Relaxed structures: V4CrMn

In V4CrMn, a fraction x of the V atoms was replaced by Ta. Every composition used one cell of 12 atoms with 8 of these sites, and the atoms and the lattice relaxed.

TaV7Cr2Mn2 (I4mm), relaxed in PBEsol (GPAW):
{"group": "I4mm", "cell": {"a": 4.118, "c": 17.821}, "sites": [["Cr", "2a", 0, 0, 0.4983], ["Cr", "2a", 0, 0, 0.9987], ["Mn", "4b", 0, 0.5, 0.2539], ["Ta", "2a", 0, 0, 0.1704], ["V", "2a", 0, 0, 0.3319], ["V", "2a", 0, 0, 0.67], ["V", "2a", 0, 0, 0.8308], ["V", "4b", 0, 0.5, 0.0772], ["V", "4b", 0, 0.5, 0.4189]]}

Ta2V2CrMn (P4mm), relaxed in r2SCAN (VASP):
{"group": "P4mm", "cell": {"a": 3.007, "c": 9.316}, "sites": [["Cr", "1a", 0, 0, 0.9914], ["Mn", "1b", 0.5, 0.5, 0.4929], ["Ta", "1a", 0, 0, 0.6602], ["Ta", "1b", 0.5, 0.5, 0.1611], ["V", "1a", 0, 0, 0.3483], ["V", "1b", 0.5, 0.5, 0.8461]]}

Ta2V2CrMn (P4mm), relaxed in PBEsol (GPAW):
{"group": "P4mm", "cell": {"a": 2.996, "c": 9.226}, "sites": [["Cr", "1a", 0, 0, 0.9918], ["Mn", "1b", 0.5, 0.5, 0.4931], ["Ta", "1a", 0, 0, 0.661], ["Ta", "1b", 0.5, 0.5, 0.1623], ["V", "1a", 0, 0, 0.3469], ["V", "1b", 0.5, 0.5, 0.8449]]}

Ta7VCr2Mn2 (I4mm), relaxed in PBEsol (GPAW):
{"group": "I4mm", "cell": {"a": 4.343, "c": 19.096}, "sites": [["Cr", "2a", 0, 0, 0.4983], ["Cr", "2a", 0, 0, 0.9991], ["Mn", "4b", 0, 0.5, 0.2525], ["Ta", "2a", 0, 0, 0.1733], ["Ta", "2a", 0, 0, 0.327], ["Ta", "2a", 0, 0, 0.6748], ["Ta", "4b", 0, 0.5, 0.0776], ["Ta", "4b", 0, 0.5, 0.4195], ["V", "2a", 0, 0, 0.8283]]}

Ta4CrMn (P4/mmm), relaxed in r2SCAN (VASP):
{"group": "P4/mmm", "cell": {"a": 3.107, "c": 9.739}, "sites": [["Cr", "1a", 0, 0, 0], ["Mn", "1d", 0.5, 0.5, 0.5], ["Ta", "2g", 0, 0, 0.3462], ["Ta", "2h", 0.5, 0.5, 0.1549]]}

Ta4CrMn (P4/mmm), relaxed in PBEsol (GPAW):
{"group": "P4/mmm", "cell": {"a": 3.093, "c": 9.64}, "sites": [["Cr", "1a", 0, 0, 0], ["Mn", "1d", 0.5, 0.5, 0.5], ["Ta", "2g", 0, 0, 0.3453], ["Ta", "2h", 0.5, 0.5, 0.1559]]}
